C9H7N3OTe (P-1)

This crystal was derived from C9H7N3OS (P-1) by replacing S by Te.

Structure relaxed by HSE06+D3 in the program VASP. Relaxed separately: r2SCAN+D3(BJ) (our DFT code).

Computing times, on virtual CPUs of a shared AMD EPYC server
Method | k-points | One run
HSE06+D3 (VASP) | 3×3×2 | not given
r2SCAN+D3(BJ) (our DFT code) | 3×3×2 | 75 s on 1 CPU
r2SCAN+D3(BJ) (VASP) | 3×3×2 | not given
LC-ωPBE (VASP) | 2×2×1 | not given
One run is the wall time to compute the 42-atom cell from scratch, at fixed geometry with those k-points, plus any analysis of its bands, orbitals and charges, which differs between methods. Semilocal runs correct the energies, forces and stresses of HSE06+D3 (VASP) for a coarse k-mesh, and a single run's time leaves them out.

The cell's proportions changed by 26% as it relaxed. Spin-orbit coupling is left out of the properties listed below, though the crystal holds Te. The formation energy's elemental references include diamond-cubic C. HSE06+D3 (VASP): In tests on layered crystals, this functional mostly had a layer's own lattice within 1%, but put the layers 2 to 3% too far apart. The HSE06+D3 k-mesh is coarse, which can put its gap about 0.05 eV off.

data_C9H7N3OTe
_symmetry_space_group_name_H-M 'P-1'
_symmetry_Int_Tables_number 2
_cell_length_a 6.629
_cell_length_b 8.941
_cell_length_c 9.092
_cell_angle_alpha 66.17
_cell_angle_beta 75.83
_cell_angle_gamma 79.73
loop_
_atom_site_label
_atom_site_fract_x
_atom_site_fract_y
_atom_site_fract_z
H1 0.3346 0.1096 0.0721
H2 0.1939 0.006 0.002
H3 0.4108 0.4743 0.1951
H4 0.0256 0.3418 0.5871
H5 0.283 0.1161 0.5524
H6 0.6304 0.0823 0.6312
H7 0.2999 0.722 0.2586
C1 0.024 0.163 0.1058
C2 0.673 0.2322 0.1334
C3 0.7103 0.3515 0.1978
C4 0.5632 0.4667 0.223
C5 0.5989 0.5853 0.2829
C6 0.1774 0.3244 0.6198
C7 0.3216 0.198 0.6004
C8 0.514 0.1802 0.6434
C9 0.4461 0.7109 0.2966
N1 0.1974 0.0851 0.0584
N2 0.8425 0.1437 0.0819
N3 0.2154 0.4308 0.6757
O1 0.4938 0.2161 0.1275
Te1 0.015 0.3273 0.2266

Method | Band gap (eV) | Formation energy (eV/atom) | Volume per atom (Å³) | Harmonic-mean electron mass (m_e)
HSE06+D3 | 2.54 | n/a | 11.33 | n/a
r2SCAN+D3(BJ) | 1.81 | −0.084 | 11.01 | 3.288

In HSE06+D3 the gap is indirect. LC-ωPBE typically makes a semiconductor's gap 4.5 eV too wide. The hybrid LC-ωPBE in the program VASP disagrees on the band gap, giving 8.22 eV. M11-L in the program VASP has no result, as it failed a test of convergence. The machine-learned potential SevenNet-0+D3(BJ) has no result, as it relaxes the crystal to another structure.

At 0 K, rVV10 in our DFT code finds no imaginary vibration at the zone centre.